Relaxed structures: Gd7RuI12

The amount of Br in Gd7RuI12 was varied, by putting it in place of one I atom (site 2 of 2) in cells of 40 and 20 atoms. In each cell the atoms and the lattice relaxed.

Br substituting for I (site 2 of 2) in Gd7RuI12 (R-3), 4.17% Br, spin-polarized, relaxed in PBEsol:
40
Lattice="7.7249 4.4608 -7.0954 -7.7209 4.4641 -7.089 -0.0049 8.9342 7.098" pbc="T T T"
Gd -1.585 7.385 -10.405
Gd 2.133 8.342 -10.407
Gd -0.554 11.083 -10.405
I 3.072 5.796 -8.907
I -4.262 7.866 -8.911
Ru 0.001 8.934 -8.862
I 1.206 13.151 -8.916
Gd 0.555 6.789 -7.317
Gd -2.13 9.528 -7.315
Gd 1.584 10.483 -7.316
I 1.195 4.22 -5.366
I 5.271 5.165 -5.375
I -5.909 6.253 -5.372
I -4.667 10.25 -5.365
I 3.476 12.337 -5.362
I 0.616 15.424 -5.372
I -1.819 7.156 -5.265
I 2.449 8.245 -5.262
I -0.624 11.399 -5.263
Gd 0 8.931 -3.532
Br -0.57 2.215 -1.805
I 0.623 6.458 -1.814
I -2.458 9.626 -1.819
I 1.822 10.717 -1.815
I -3.465 5.528 -1.709
I 4.669 7.622 -1.715
I 5.904 11.611 -1.725
I -5.284 12.705 -1.716
I -1.198 13.649 -1.716
Gd -0.013 0.032 -0.02
Gd -1.585 7.384 0.231
Gd 2.127 8.341 0.232
Gd -0.558 11.082 0.23
I -1.197 4.704 1.814
Ru -0.005 8.932 1.777
I 4.228 10.012 1.846
I -3.042 12.094 1.85
Gd 0.55 6.775 3.314
Gd -2.119 9.538 3.335
Gd 1.548 10.488 3.337

Br substituting for I (site 2 of 2) in Gd7RuI12 (R-3), 4.17% Br, spin-polarized, relaxed in r2SCAN:
40
Lattice="7.8837 4.5537 -7.1183 -7.8799 4.5547 -7.1137 -0.0027 9.0979 7.1093" pbc="T T T"
Gd -0.009 9.145 -14.048
Gd -1.561 7.586 -10.511
Gd 2.103 8.532 -10.516
Gd -0.544 11.211 -10.546
I 3.11 5.986 -8.95
I -4.272 8.009 -8.954
I 1.171 13.35 -8.974
Ru 0.001 9.108 -8.888
Gd 0.557 6.956 -7.335
Gd -2.138 9.715 -7.344
Gd 1.585 10.667 -7.347
I 1.161 4.253 -5.383
I 5.277 5.29 -5.429
I -5.936 6.432 -5.426
I -4.785 10.526 -5.406
I 3.626 12.565 -5.396
I 0.646 15.629 -5.427
I -1.812 7.355 -5.244
I 2.433 8.426 -5.242
I -0.613 11.561 -5.243
Gd 0.003 9.106 -3.349
I 0.644 6.485 -1.851
I -2.591 9.845 -1.853
Br -0.559 2.21 -1.75
I 1.932 10.988 -1.849
I -3.599 5.627 -1.734
I 4.807 7.727 -1.748
I 6.071 11.885 -1.695
I -5.456 12.959 -1.688
I -1.202 13.961 -1.743
Gd -1.562 7.58 0.157
Gd 2.094 8.525 0.153
Gd -0.547 11.217 0.156
I -1.191 4.839 1.781
Ru -0.004 9.103 1.79
I 4.257 10.19 1.834
I -3.061 12.279 1.842
Gd 0.551 6.937 3.324
Gd -2.121 9.709 3.353
Gd 1.556 10.659 3.354

Br substituting for I (site 2 of 2) in Gd7RuI12 (R-3), 8.33% Br, spin-polarized, relaxed in PBEsol:
20
Lattice="7.71 -4.4742 -3.5816 -7.6982 -4.4664 -3.5656 -0.0008 8.9262 -3.5555" pbc="T T T"
I 0.622 -2.428 -8.966
I -2.429 0.691 -8.962
I 1.803 1.776 -8.962
Gd -1.584 -1.553 -6.882
Gd 2.142 -0.587 -6.886
Gd -0.558 2.158 -6.882
I 3.078 -3.145 -5.405
I -4.259 -1.049 -5.397
Ru 0.001 0 -5.35
I 1.213 4.222 -5.404
I -1.195 -4.23 -5.307
I 4.247 1.057 -5.266
I -3.029 3.176 -5.259
Gd 0.565 -2.161 -3.822
Gd -2.119 0.602 -3.798
Gd 1.559 1.558 -3.799
Gd 7.695 -4.435 -3.599
Br -0.566 2.195 -1.827
I -1.796 -1.775 -1.745
I 2.427 -0.684 -1.739

Br substituting for I (site 2 of 2) in Gd7RuI12 (R-3), 8.33% Br, spin-polarized, relaxed in r2SCAN:
20
Lattice="7.8757 -4.5335 -3.5369 -7.8796 -4.5401 -3.5375 0.0037 9.0989 -3.5693" pbc="T T T"
Gd -0.02 0.093 -10.451
I 0.631 -2.539 -8.954
I -2.624 0.749 -8.95
I 1.965 1.901 -8.95
Gd -0.544 2.113 -6.983
Gd -1.576 -1.506 -6.921
Gd 2.104 -0.557 -6.925
I 3.111 -3.102 -5.368
I -4.275 -1.066 -5.364
I 1.153 4.256 -5.385
I -1.183 -4.247 -5.314
Ru -0.001 0.011 -5.309
I 4.265 1.092 -5.255
I -3.052 3.198 -5.267
Gd 0.554 -2.153 -3.758
Gd -2.117 0.632 -3.756
Gd 1.555 1.577 -3.754
I -1.813 -1.743 -1.677
I 2.423 -0.67 -1.671
Br -0.56 2.23 -1.747
